Relaxed structures: Nb3VCr2Co2

The Nb and V atoms of Nb3VCr2Co2 were arranged in different patterns on the sites that they share. All patterns used one cell of 16 atoms with 8 of these sites, and the atoms and the lattice relaxed.

Nb3VCr2Co2 (Fmm2), relaxed in r2SCAN:
{"group": "Fmm2", "cell": {"a": 6.078, "b": 6.079, "c": 11.915}, "sites": [["Co", "8b", 0.25, 0.25, 0.2525], ["Cr", "8b", 0.25, 0.25, 0.496], ["Nb", "4a", 0, 0, 0.1212], ["Nb", "4a", 0, 0, 0.3736], ["Nb", "4a", 0, 0, 0.6276], ["V", "4a", 0, 0, 0.8806]]}

Nb3VCr2Co2 (Fmm2), relaxed in PBEsol:
{"group": "Fmm2", "cell": {"a": 6.037, "b": 6.039, "c": 11.833}, "sites": [["Co", "8b", 0.25, 0.25, 0.2528], ["Cr", "8b", 0.25, 0.25, 0.4958], ["Nb", "4a", 0, 0, 0.1214], ["Nb", "4a", 0, 0, 0.3736], ["Nb", "4a", 0, 0, 0.6277], ["V", "4a", 0, 0, 0.8801]]}

Nb3VCr2Co2 (Fmm2), relaxed in r2SCAN+rVV10:
{"group": "Fmm2", "cell": {"a": 6.062, "b": 6.063, "c": 11.884}, "sites": [["Co", "8b", 0.25, 0.25, 0.2526], ["Cr", "8b", 0.25, 0.25, 0.496], ["Nb", "4a", 0, 0, 0.1212], ["Nb", "4a", 0, 0, 0.3736], ["Nb", "4a", 0, 0, 0.6276], ["V", "4a", 0, 0, 0.8804]]}

Nb3VCr2Co2 (Cmcm), relaxed in PBEsol:
{"group": "Cmcm", "cell": {"a": 6.149, "b": 11.737, "c": 5.959}, "sites": [["Co", "8e", 0.2135, 0, 0], ["Cr", "8d", 0.25, 0.25, 0], ["Nb", "4c", 0, 0.1298, 0.75], ["Nb", "4c", 0, 0.3794, 0.25], ["Nb", "4c", 0, 0.3829, 0.75], ["V", "4c", 0, 0.1335, 0.25]]}

Nb3VCr2Co2 (Cmcm), relaxed in r2SCAN+rVV10:
{"group": "Cmcm", "cell": {"a": 6.186, "b": 11.794, "c": 5.966}, "sites": [["Co", "8e", 0.2132, 0, 0], ["Cr", "8d", 0.25, 0.25, 0], ["Nb", "4c", 0, 0.1298, 0.75], ["Nb", "4c", 0, 0.3789, 0.25], ["Nb", "4c", 0, 0.383, 0.75], ["V", "4c", 0, 0.133, 0.25]]}

Nb3VCr2Co2 (Cmmm), relaxed in PBEsol:
{"group": "Cmmm", "cell": {"a": 6.095, "b": 11.693, "c": 6.025}, "sites": [["Co", "8o", 0.2135, 0, 0.2205], ["Cr", "8m", 0.25, 0.25, 0.2433], ["Nb", "4i", 0, 0.3785, 0], ["Nb", "4j", 0, 0.1271, 0.5], ["Nb", "4j", 0, 0.3828, 0.5], ["V", "4i", 0, 0.1337, 0]]}

Nb3VCr2Co2 (Cmmm), relaxed in r2SCAN+rVV10:
{"group": "Cmmm", "cell": {"a": 6.136, "b": 11.743, "c": 6.03}, "sites": [["Co", "8o", 0.2129, 0, 0.2219], ["Cr", "8m", 0.25, 0.25, 0.2435], ["Nb", "4i", 0, 0.3787, 0], ["Nb", "4j", 0, 0.1274, 0.5], ["Nb", "4j", 0, 0.3826, 0.5], ["V", "4i", 0, 0.1333, 0]]}

Nb3VCr2Co2 (Pmm2), relaxed in r2SCAN:
{"group": "Pmm2", "cell": {"a": 2.997, "b": 6.168, "c": 5.939}, "sites": [["Co", "2h", 0.5, 0.2837, 0.497], ["Cr", "2h", 0.5, 0.2562, 0.0154], ["Nb", "1a", 0, 0, 0.2666], ["Nb", "1a", 0, 0, 0.7549], ["Nb", "1b", 0, 0.5, 0.7606], ["V", "1b", 0, 0.5, 0.2451]]}

Nb3VCr2Co2 (Pmm2), relaxed in PBEsol:
{"group": "Pmm2", "cell": {"a": 2.983, "b": 6.115, "c": 5.9}, "sites": [["Co", "2h", 0.5, 0.283, 0.4965], ["Cr", "2h", 0.5, 0.2567, 0.0158], ["Nb", "1a", 0, 0, 0.267], ["Nb", "1a", 0, 0, 0.7549], ["Nb", "1b", 0, 0.5, 0.7603], ["V", "1b", 0, 0.5, 0.2449]]}

Nb3VCr2Co2 (Pmm2), relaxed in r2SCAN+rVV10:
{"group": "Pmm2", "cell": {"a": 2.989, "b": 6.153, "c": 5.922}, "sites": [["Co", "2h", 0.5, 0.2836, 0.497], ["Cr", "2h", 0.5, 0.2563, 0.0154], ["Nb", "1a", 0, 0, 0.2667], ["Nb", "1a", 0, 0, 0.7546], ["Nb", "1b", 0, 0.5, 0.7606], ["V", "1b", 0, 0.5, 0.2452]]}
